Relaxed structures: Mo2Cr2CN3

The amount of V in Mo2Cr2CN3 was varied, by putting it in place of one Cr atom (site 1 of 2) in cells of 32 and 16 atoms. In each cell the atoms and the lattice relaxed.

Mo2Cr2CN3 (P3m1), relaxed in r2SCAN (VASP):
{"group": "P3m1", "cell": {"a": 2.786, "c": 10.872}, "sites": [["C", "1a", 0, 0, 0.6251], ["Cr", "1b", "1/3", "2/3", 0.5067], ["Cr", "1b", "1/3", "2/3", 0.7406], ["Mo", "1b", "1/3", "2/3", 0.2587], ["Mo", "1b", "1/3", "2/3", 0.9914], ["N", "1a", 0, 0, 0.859], ["N", "1c", "2/3", "1/3", 0.1324], ["N", "1c", "2/3", "1/3", 0.3861]]}

Mo2Cr2CN3 (P3m1), relaxed in PBEsol (VASP):
{"group": "P3m1", "cell": {"a": 2.764, "c": 10.8}, "sites": [["C", "1a", 0, 0, 0.625], ["Cr", "1b", "1/3", "2/3", 0.5067], ["Cr", "1b", "1/3", "2/3", 0.7416], ["Mo", "1b", "1/3", "2/3", 0.2585], ["Mo", "1b", "1/3", "2/3", 0.992], ["N", "1a", 0, 0, 0.8587], ["N", "1c", "2/3", "1/3", 0.1309], ["N", "1c", "2/3", "1/3", 0.3866]]}

V substituting for Cr (site 1 of 2) in Mo2Cr2CN3 (P3m1), 12.5% V, relaxed in r2SCAN (VASP):
{"group": "P3m1", "cell": {"a": 5.581, "c": 10.884}, "sites": [["C", "1b", "1/3", "2/3", 0.6256], ["C", "3d", 0.3354, 0.1677, 0.6233], ["Cr", "1a", 0, 0, 0.5069], ["Cr", "3d", 0.0078, 0.5039, 0.5065], ["Cr", "3d", 0.5001, 0.0001, 0.7406], ["Mo", "1a", 0, 0, 0.2592], ["Mo", "1a", 0, 0, 0.9933], ["Mo", "3d", 0.0021, 0.501, 0.9916], ["Mo", "3d", 0.5004, 0.0007, 0.2585], ["N", "1b", "1/3", "2/3", 0.8584], ["N", "1c", "2/3", "1/3", 0.1317], ["N", "1c", "2/3", "1/3", 0.385], ["N", "3d", 0.1667, 0.3334, 0.1327], ["N", "3d", 0.1668, 0.3337, 0.3854], ["N", "3d", 0.3338, 0.1669, 0.8607], ["V", "1a", 0, 0, 0.742]]}

V substituting for Cr (site 1 of 2) in Mo2Cr2CN3 (P3m1), 12.5% V, relaxed in PBEsol (VASP):
{"group": "P3m1", "cell": {"a": 5.538, "c": 10.812}, "sites": [["C", "1b", "1/3", "2/3", 0.6257], ["C", "3d", 0.3365, 0.1682, 0.6231], ["Cr", "1a", 0, 0, 0.5069], ["Cr", "3d", 0.009, 0.5045, 0.5064], ["Cr", "3d", 0.5002, 0.0004, 0.7416], ["Mo", "1a", 0, 0, 0.259], ["Mo", "1a", 0, 0, 0.9937], ["Mo", "3d", 0.0007, 0.5004, 0.9921], ["Mo", "3d", 0.5003, 0.0005, 0.2583], ["N", "1b", "1/3", "2/3", 0.8586], ["N", "1c", "2/3", "1/3", 0.1306], ["N", "1c", "2/3", "1/3", 0.3856], ["N", "3d", "1/6", 0.3333, 0.1313], ["N", "3d", 0.1667, 0.3335, 0.3861], ["N", "3d", 0.3345, 0.1673, 0.8603], ["V", "1a", 0, 0, 0.7427]]}

V substituting for Cr (site 1 of 2) in Mo2Cr2CN3 (P3m1), 25% V, relaxed in r2SCAN (VASP):
16
Lattice="2.7958 0 0 -1.3979 2.4212 0 0 0 21.7931" pbc="T T T"
N 1.398 0.807 1.422
Mo 0 1.614 2.794
N 1.398 0.807 4.159
Cr 0 1.614 5.498
C 0 0 6.74
V 0 1.614 8.097
N 0 0 9.415
Mo 0 1.614 10.842
N 1.398 0.807 12.366
Mo 0 1.614 13.736
N 1.398 0.807 15.118
Cr 0 1.614 16.429
C 0 0 17.715
Cr 0 1.614 18.967
N 0 0 20.254
Mo 0 1.614 21.688

V substituting for Cr (site 1 of 2) in Mo2Cr2CN3 (P3m1), 25% V, relaxed in PBEsol (VASP):
16
Lattice="2.7744 0 0 -1.3872 2.4027 0 0 0 21.6542" pbc="T T T"
N 1.387 0.801 1.395
Mo 0 1.602 2.773
N 1.387 0.801 4.138
Cr 0 1.602 5.46
C 0 0 6.698
V 0 1.602 8.055
N 0 0 9.356
Mo 0 1.602 10.779
N 1.387 0.801 12.274
Mo 0 1.602 13.647
N 1.387 0.801 15.028
Cr 0 1.602 16.326
C 0 0 17.601
Cr 0 1.602 18.857
N 0 0 20.119
Mo 0 1.602 21.555
